Relaxed structures: NbS

In NbS, every S atom was replaced by O, Se or Te. Each began in the structure of NbS, and the atoms and the lattice relaxed within its symmetry.

NbO (P-6m2), relaxed in MS2 (VASP):
{"group": "P-6m2", "cell": {"a": 2.825, "c": 3.201}, "sites": [["Nb", "1e", "2/3", "1/3", 0], ["O", "1b", 0, 0, 0.5]]}

NbO (P-6m2), relaxed in HSE06 (our DFT code):
{"group": "P-6m2", "cell": {"a": 2.817, "c": 3.186}, "sites": [["Nb", "1e", "2/3", "1/3", 0], ["O", "1b", 0, 0, 0.5]]}

NbSe (P-6m2), relaxed in MS2 (VASP):
{"group": "P-6m2", "cell": {"a": 3.408, "c": 3.476}, "sites": [["Nb", "1e", "2/3", "1/3", 0], ["Se", "1b", 0, 0, 0.5]]}

NbTe (P-6m2), relaxed in r2SCAN (our DFT code):
{"group": "P-6m2", "cell": {"a": 3.684, "c": 3.688}, "sites": [["Nb", "1e", "2/3", "1/3", 0], ["Te", "1b", 0, 0, 0.5]]}

NbTe (P-6m2), relaxed in PBEsol (our DFT code):
{"group": "P-6m2", "cell": {"a": 3.635, "c": 3.668}, "sites": [["Nb", "1e", "2/3", "1/3", 0], ["Te", "1b", 0, 0, 0.5]]}

NbTe (P-6m2), relaxed in LDA (VASP):
{"group": "P-6m2", "cell": {"a": 3.618, "c": 3.647}, "sites": [["Nb", "1e", "2/3", "1/3", 0], ["Te", "1b", 0, 0, 0.5]]}

NbTe (P-6m2), relaxed in OFR2 (VASP):
{"group": "P-6m2", "cell": {"a": 3.656, "c": 3.669}, "sites": [["Nb", "1e", "2/3", "1/3", 0], ["Te", "1b", 0, 0, 0.5]]}

NbTe (P-6m2), relaxed in MS2 (VASP):
{"group": "P-6m2", "cell": {"a": 3.63, "c": 3.677}, "sites": [["Nb", "1e", "2/3", "1/3", 0], ["Te", "1b", 0, 0, 0.5]]}

NbTe (P-6m2), relaxed in HSE06 (our DFT code):
{"group": "P-6m2", "cell": {"a": 3.644, "c": 3.663}, "sites": [["Nb", "1e", "2/3", "1/3", 0], ["Te", "1b", 0, 0, 0.5]]}

NbTe (P-6m2), relaxed in optB88-vdW (SIESTA):
{"group": "P-6m2", "cell": {"a": 3.727, "c": 3.736}, "sites": [["Nb", "1e", "2/3", "1/3", 0], ["Te", "1b", 0, 0, 0.5]]}

NbSe (P-6m2), held on the lattice of NbS, relaxed in MS2 (VASP):
{"group": "P-6m2", "cell": {"a": 3.279, "c": 3.318}, "sites": [["Nb", "1e", "2/3", "1/3", 0], ["Se", "1b", 0, 0, 0.5]]}

NbSe (P-6m2), held on the lattice of NbS, relaxed in HSE06 (our DFT code):
{"group": "P-6m2", "cell": {"a": 3.275, "c": 3.283}, "sites": [["Nb", "1e", "2/3", "1/3", 0], ["Se", "1b", 0, 0, 0.5]]}
